Relaxed structures: Ge3Si

The amount of Ga in Ge3Si was varied, by putting it in place of one Ge atom (site 6 of 9) in cells of 36, 24 and 12 atoms. In each cell the atoms and the lattice relaxed.

Ga substituting for Ge (site 6 of 9) in Ge3Si (Cm), 3.7% Ga, relaxed in PBE:
36
Lattice="-2.8477 -6.0127 -6.0097 -2.8477 6.0127 -6.0097 11.403 0 0.0001" pbc="T T T"
Si -0.023 0 -11.981
Si 1.382 0 -10.06
Ge -4.246 0 -10.011
Ge 0.085 -4.02 -7.981
Ge -1.374 -2.007 -8.007
Ge 4.208 -2.009 -7.978
Ge 0.094 0 -8
Ge 5.669 0 -8.015
Ge -1.374 2.007 -8.007
Ge 4.208 2.009 -7.978
Ge 0.085 4.02 -7.981
Si 1.502 -3.999 -5.998
Ge 7.098 -4.018 -6.016
Si 2.832 -1.994 -5.968
Ge 8.555 -2.019 -6.005
Si 1.504 0 -6.013
Ge 7.114 0 -5.999
Si 2.832 1.994 -5.968
Ge 8.555 2.019 -6.005
Si 1.502 3.999 -5.998
Ge 7.098 4.018 -6.016
Ga 0.078 0 -4.061
Ge 0.044 -3.996 -4.038
Ge 5.62 -4.008 -4.013
Ge -1.39 -1.971 -4.01
Si 4.23 -2.002 -4.035
Ge 5.619 0 -4.011
Ge -1.39 1.971 -4.01
Si 4.23 2.002 -4.035
Ge 0.044 3.996 -4.038
Ge 5.62 4.008 -4.013
Ge 8.518 -2.008 -2.033
Ge 1.463 0 -2.024
Ge 7.057 0 -1.975
Ge 8.518 2.008 -2.033
Ge 0.017 0 -0.01

Ga substituting for Ge (site 6 of 9) in Ge3Si (Cm), 5.56% Ga, relaxed in PBE:
24
Lattice="2.8546 1.9922 6.0093 -0.0024 7.9819 -0.0032 -8.5858 -1.9954 6.0147" pbc="T T T"
Ge -5.627 -0.012 4.037
Ge -1.499 2.008 4.032
Ge -5.644 4.001 4.04
Ge -0.026 4.002 3.98
Ge -1.524 5.973 4.044
Ge -0.058 7.969 3.987
Si -4.209 0.007 6.012
Si -2.875 1.992 6.046
Si -4.226 3.982 6.023
Ge 1.404 3.984 6.007
Ge -8.572 5.976 6.014
Ge 2.852 5.997 6.005
Ge 1.379 7.985 6.003
Si -2.898 5.988 6.052
Ga -5.632 -0.003 7.967
Ge -7.142 1.963 8.007
Si -1.485 1.996 7.979
Ge -5.686 3.989 7.984
Ge -0.085 3.991 8.004
Ge -7.15 6.016 8.027
Si -1.495 5.98 7.981
Ge -0.097 7.976 8.008
Ge -4.254 3.981 10.019
Ge -4.266 7.982 10.009

Ga substituting for Ge (site 6 of 9) in Ge3Si (Cm), 11.1% Ga, relaxed in PBE:
12
Lattice="0 -3.9961 0 2.8454 1.9981 6.0215 -8.5896 1.9981 6.0408" pbc="T T T"
Ge -0.056 0 3.99
Ge -1.516 -1.998 4.054
Ge -5.636 0 4.061
Ge -8.581 -1.998 6.039
Si -4.211 0 6.042
Ge 1.384 0 6.02
Si -2.892 1.998 6.064
Ga -5.663 0 7.994
Ge -0.104 0 8.028
Si -1.502 1.998 8.003
Ge -7.16 1.998 8.063
Ge -4.261 0 10.052
